Relaxed structures: GaBP2

Biaxial strain was applied to GaBP2 in the (110) plane. Positive strain is tensile. Indices refer to the conventional cell of the ordered crystal (P-4m2). On the cubic axes of the simpler crystal in which B and Ga aren't told apart, (110) is of the type {100}. The atoms and the rest of the lattice relaxed, so that the only stress is the imposed one.

GaBP2 (P-4m2), relaxed in WC (GPAW):
{"group": "P-4m2", "cell": {"a": 3.486, "c": 5.179}, "sites": [["B", "1a", 0, 0, 0], ["Ga", "1c", 0.5, 0.5, 0.5], ["P", "2g", 0, 0.5, 0.7935]]}

GaBP2 (P-4m2), relaxed in rSCAN (VASP):
{"group": "P-4m2", "cell": {"a": 3.484, "c": 5.14}, "sites": [["B", "1a", 0, 0, 0], ["Ga", "1c", 0.5, 0.5, 0.5], ["P", "2g", 0, 0.5, 0.7894]]}

GaBP2 (P-4m2), relaxed in LDA (CP2K):
{"group": "P-4m2", "cell": {"a": 3.453, "c": 5.099}, "sites": [["B", "1a", 0, 0, 0], ["Ga", "1c", 0.5, 0.5, 0.5], ["P", "2g", 0, 0.5, 0.7907]]}

GaBP2 (P-4m2), -1.2% biaxial strain in the (110) plane, relaxed in PBEsol (VASP):
{"group": "C222", "cell": {"a": 4.851, "b": 4.956, "c": 5.07}, "sites": [["B", "2a", 0, 0, 0], ["Ga", "2c", 0, 0.5, 0.5], ["P", "4k", 0.25, 0.25, 0.209]]}

GaBP2 (P-4m2), -1.2% biaxial strain in the (110) plane, relaxed in WC (GPAW):
{"group": "C222", "cell": {"a": 4.871, "b": 4.979, "c": 5.117}, "sites": [["B", "2a", 0, 0, 0], ["Ga", "2c", 0, 0.5, 0.5], ["P", "4k", 0.25, 0.25, 0.2063]]}

GaBP2 (P-4m2), -1.2% biaxial strain in the (110) plane, relaxed in rSCAN (VASP):
{"group": "C222", "cell": {"a": 4.869, "b": 4.969, "c": 5.079}, "sites": [["B", "2a", 0, 0, 0], ["Ga", "2c", 0, 0.5, 0.5], ["P", "4k", 0.25, 0.25, 0.2105]]}

GaBP2 (P-4m2), -1.2% biaxial strain in the (110) plane, relaxed in LDA (CP2K):
{"group": "C222", "cell": {"a": 4.824, "b": 4.927, "c": 5.038}, "sites": [["B", "2a", 0, 0, 0], ["Ga", "2c", 0, 0.5, 0.5], ["P", "4k", 0.25, 0.25, 0.2091]]}

GaBP2 (P-4m2), +1.2% biaxial strain in the (110) plane, relaxed in PBEsol (VASP):
{"group": "C222", "cell": {"a": 4.864, "b": 4.969, "c": 5.193}, "sites": [["B", "2a", 0, 0, 0], ["Ga", "2c", 0, 0.5, 0.5], ["P", "4k", 0.25, 0.25, 0.7908]]}

GaBP2 (P-4m2), +1.2% biaxial strain in the (110) plane, relaxed in WC (GPAW):
{"group": "C222", "cell": {"a": 4.88, "b": 4.989, "c": 5.242}, "sites": [["B", "2a", 0, 0, 0], ["Ga", "2c", 0, 0.5, 0.5], ["P", "4k", 0.25, 0.25, 0.7934]]}

GaBP2 (P-4m2), +1.2% biaxial strain in the (110) plane, relaxed in rSCAN (VASP):
{"group": "C222", "cell": {"a": 4.886, "b": 4.987, "c": 5.202}, "sites": [["B", "2a", 0, 0, 0], ["Ga", "2c", 0, 0.5, 0.5], ["P", "4k", 0.25, 0.25, 0.7894]]}

GaBP2 (P-4m2), +1.2% biaxial strain in the (110) plane, relaxed in LDA (CP2K):
{"group": "C222", "cell": {"a": 4.838, "b": 4.941, "c": 5.16}, "sites": [["B", "2a", 0, 0, 0], ["Ga", "2c", 0, 0.5, 0.5], ["P", "4k", 0.25, 0.25, 0.7906]]}

GaBP2 (P-4m2), +2.4% biaxial strain in the (110) plane, relaxed in PBEsol (VASP):
{"group": "C222", "cell": {"a": 4.817, "b": 5.028, "c": 5.255}, "sites": [["B", "2a", 0, 0, 0], ["Ga", "2c", 0, 0.5, 0.5], ["P", "4k", 0.25, 0.25, 0.7909]]}

GaBP2 (P-4m2), +2.4% biaxial strain in the (110) plane, relaxed in WC (GPAW):
{"group": "C222", "cell": {"a": 4.829, "b": 5.048, "c": 5.304}, "sites": [["B", "2a", 0, 0, 0], ["Ga", "2c", 0, 0.5, 0.5], ["P", "4k", 0.25, 0.25, 0.7933]]}

GaBP2 (P-4m2), +2.4% biaxial strain in the (110) plane, relaxed in rSCAN (VASP):
{"group": "C222", "cell": {"a": 4.84, "b": 5.046, "c": 5.264}, "sites": [["B", "2a", 0, 0, 0], ["Ga", "2c", 0, 0.5, 0.5], ["P", "4k", 0.25, 0.25, 0.7893]]}

GaBP2 (P-4m2), +2.4% biaxial strain in the (110) plane, relaxed in LDA (CP2K):
{"group": "C222", "cell": {"a": 4.792, "b": 5.0, "c": 5.221}, "sites": [["B", "2a", 0, 0, 0], ["Ga", "2c", 0, 0.5, 0.5], ["P", "4k", 0.25, 0.25, 0.7906]]}

GaBP2 (P-4m2), +2.4% biaxial strain in the (110) plane, other dimensions held, relaxed in PBEsol (VASP):
{"group": "C222", "cell": {"a": 4.91, "b": 5.028, "c": 5.255}, "sites": [["B", "2a", 0, 0, 0], ["Ga", "2c", 0, 0.5, 0.5], ["P", "4k", 0.25, 0.25, 0.7904]]}

GaBP2 (P-4m2), +2.4% biaxial strain in the (110) plane, other dimensions held, relaxed in WC (GPAW):
{"group": "C222", "cell": {"a": 4.93, "b": 5.048, "c": 5.304}, "sites": [["B", "2a", 0, 0, 0], ["Ga", "2c", 0, 0.5, 0.5], ["P", "4k", 0.25, 0.25, 0.7927]]}

GaBP2 (P-4m2), +2.4% biaxial strain in the (110) plane, other dimensions held, relaxed in rSCAN (VASP):
{"group": "C222", "cell": {"a": 4.928, "b": 5.046, "c": 5.264}, "sites": [["B", "2a", 0, 0, 0], ["Ga", "2c", 0, 0.5, 0.5], ["P", "4k", 0.25, 0.25, 0.7889]]}

GaBP2 (P-4m2), +2.4% biaxial strain in the (110) plane, other dimensions held, relaxed in LDA (CP2K):
{"group": "C222", "cell": {"a": 4.883, "b": 5.0, "c": 5.221}, "sites": [["B", "2a", 0, 0, 0], ["Ga", "2c", 0, 0.5, 0.5], ["P", "4k", 0.25, 0.25, 0.7901]]}
